Crystal record: Fe3Ir (Pmmn)

The starting structure is a calculated one from the Alexandria database (agm003263897).

Method
Our DFT code relaxed the cell in PBEsol, with our DFT code's soft PAW datasets, plane waves to 420 eV, Gaussian smearing of 0.1 eV. That geometry also served for the hybrid HSE06 (our DFT code) and PBEsol+SOC (VASP). A copy was also relaxed with the machine-learned potential PET-OMat-S.

Computing times, on virtual CPUs of a shared AMD EPYC server
Method | k-points | One run
PBEsol (our DFT code) | 9×7×8 | 1.7 min on 1 CPU
PBEsol+SOC (VASP) | 9×7×8 | not given
r2SCAN (our DFT code) | 9×7×8 | 81 s on 1 CPU
MS-PBEl (VASP) | 9×7×8 | not given
HSE06 (our DFT code) | 9×7×8 | 1.7 min on 16 CPUs
HISS (our DFT code) | 9×7×8 | 2.6 min on 16 CPUs
PET-OMat-S | n/a | under 1 s on 1 CPU
PBEsol+DMFT (w2dynamics) | 10×8×8 | not given
One run is the wall time to compute the 8-atom cell from scratch, at fixed geometry with those k-points, plus any analysis of its bands, orbitals and charges, which differs between methods. DMFT's k-points and times are for primitive cells, which can have fewer atoms, and one run covers its bands and all the iterations of its loop.

HSE06 tends to make a metal's bands too wide and its moments too large, so a GGA is often nearer to measurement. The density of states is a broadened average over interpolated bands, and can be 20% or more from the value at the Fermi level itself. The spins were started parallel, and another order may lie lower. A review of the runs doubts the formation energy from HSE06 (our DFT code) and HISS (our DFT code), as the result may owe much to the strain of another method's geometry.

Structure
The crystal is orthorhombic (Pmmn). Its primitive cell in fractional coordinates:
a, b, c = 3.993, 5.03, 4.387 Å; α, β, γ = 90°, 90°, 90°
Fe 0.5 0.5 0.1769
Fe 0 0 0.8231
Fe 0.5 0.248 0.6597
Fe 0 0.252 0.3403
Fe 0.5 0.752 0.6597
Fe 0 0.748 0.3403
Ir 0.5 0 0.1642
Ir 0 0.5 0.8358

Stability
At 0 K, PBEsol finds no imaginary vibration at the zone centre, though r2SCAN in our DFT code finds it unstable, with imaginary vibration at the zone centre (down to 55i cm⁻¹).

Properties
Property | Method and value
Formation energy (eV/atom) | PET-OMat-S gives −0.009
Spin moment per atom (μB) | HSE06 gives 2.43, PBEsol+SOC gives 0.00
Volume per atom (Å³) | PET-OMat-S gives 12.09
Bulk modulus (GPa) | PET-OMat-S gives 262
Density of states at E_F (states/eV per atom) | HSE06 gives 0.43, PBEsol+SOC gives 1.27

Dynamical mean-field theory (PBEsol+DMFT in w2dynamics; U = 6.6 eV and J = 0.82 eV on Fe d) describes the paramagnet at 600 K. Such results depend on U and J. The paramagnet is a Fermi liquid. It has a mass enhancement of 1.6 and no large unscreened d moment.